Relaxed structures: GeZrO4

Films of GeZrO4 with (010) faces were cut to different thicknesses. Each has the bulk's composition, and bare surfaces. Indices refer to the conventional cell of the ordered crystal (Cmmm). The in-plane lattice was held at the bulk's, and all atoms relaxed.

The (010) surface of GeZrO4 (Cmmm), 6.7 Å film, relaxed in r2SCAN (VASP):
12
Lattice="6.5286 0 0 0 3.0664 0 0 0 18.7909" pbc="T T F"
O 0 0 6.347
Ge 0 1.533 7.342
O 1.929 1.533 7.593
O 4.6 1.533 7.593
Zr 3.264 0 8.01
O 0 0 8.842
O 3.264 0 9.949
Zr 0 0 10.781
O 1.336 1.533 11.198
O 5.193 1.533 11.198
Ge 3.264 1.533 11.449
O 3.264 0 12.444

The (010) surface of GeZrO4 (Cmmm), 6.7 Å film, relaxed in PBEsol (VASP):
12
Lattice="6.5373 0 0 0 3.0602 0 0 0 18.7909" pbc="T T F"
O 0 0 6.335
Ge 0 1.53 7.344
O 1.942 1.53 7.594
O 4.596 1.53 7.594
Zr 3.269 0 8.013
O 0 0 8.838
O 3.269 0 9.953
Zr 0 0 10.778
O 1.327 1.53 11.197
O 5.21 1.53 11.197
Ge 3.269 1.53 11.447
O 3.269 0 12.456

The (010) surface of GeZrO4 (Cmmm), 10.0 Å film, relaxed in r2SCAN (VASP):
18
Lattice="6.5286 0 0 0 3.0664 0 0 0 22.1302" pbc="T T F"
O 0 0 6.483
Ge 0 1.533 7.522
O 1.953 1.533 7.579
O 4.576 1.533 7.579
Zr 3.264 0 7.859
O 0 0 8.961
O 3.264 0 9.854
Zr 0 0 11.065
O 1.425 1.533 11.065
Ge 3.264 1.533 11.065
O 5.104 1.533 11.065
O 3.264 0 12.277
O 0 0 13.169
Zr 3.264 0 14.272
Ge 0 1.533 14.609
O 1.953 1.533 14.552
O 4.576 1.533 14.552
O 0 0 15.647

The (010) surface of GeZrO4 (Cmmm), 13.4 Å film, relaxed in r2SCAN (VASP):
24
Lattice="6.5286 0 0 0 3.0664 0 0 0 25.4694" pbc="T T F"
O 0 0 6.374
Ge 0 1.533 7.391
O 1.945 1.533 7.565
O 4.583 1.533 7.565
Zr 3.264 0 7.934
O 0 0 8.855
O 3.264 0 9.906
Zr 0 0 10.867
O 1.393 1.533 11.06
O 5.135 1.533 11.06
Ge 3.264 1.533 11.232
O 3.264 0 12.359
O 0 0 13.11
Ge 0 1.533 14.237
O 1.871 1.533 14.409
O 4.658 1.533 14.409
Zr 3.264 0 14.603
O 0 0 15.563
O 3.264 0 16.614
Zr 0 0 17.536
O 1.319 1.533 17.904
O 5.21 1.533 17.904
Ge 3.264 1.533 18.078
O 3.264 0 19.095
